Tetragonal ZnGeF6 from first principles

This crystal was built from CdGeF6 (P4/mmm; itself made from AlF3 by substitution) by replacing Cd by Zn.

r2SCAN+D3(BJ): meta-GGA DFT (VASP), gave the structure
PBE+D3(BJ): plane-wave DFT (GPAW), relaxed for itself

Computing times, on virtual CPUs of a shared server
Method | k-points | One run
r2SCAN+D3(BJ) (VASP) | 10×10×5 | not given
r2SCAN+D3(BJ) (GPAW) | 10×10×5 | 3.3 min on 8 CPUs
PBE+D3(BJ) (GPAW) | 10×10×5 | 3 min on 2 CPUs
One run is the wall time to compute the 8-atom cell from scratch, at fixed geometry with those k-points, plus any analysis of its bands, orbitals and charges, which differs between methods.

A machine-learned potential finds that this structure, once disturbed, distorts and gains at least 61 meV per atom. The density of states is a broadened average over interpolated bands, and can be 20% or more from the value at the Fermi level itself.

The crystal is tetragonal, P4/mmm (No. 123), with a = 3.801 Å, c = 8.117 Å. Its sites are F 2f (0, 1/2, 0), 2g (0, 0, 0.289), 2e (0, 1/2, 1/2); Ge 1b (0, 0, 1/2); Zn 1a (0, 0, 0).

Property | r2SCAN+D3(BJ) | PBE+D3(BJ)
Formation energy (eV/atom) | −2.406 | −2.165
Volume per atom (Å³) | 14.66 | 15.53
Density of states at E_F (states/eV per atom) | 0.09 | 0.10

It has no band gap in r2SCAN+D3(BJ), and the states at the Fermi level are mainly F p, Zn d and Ge s.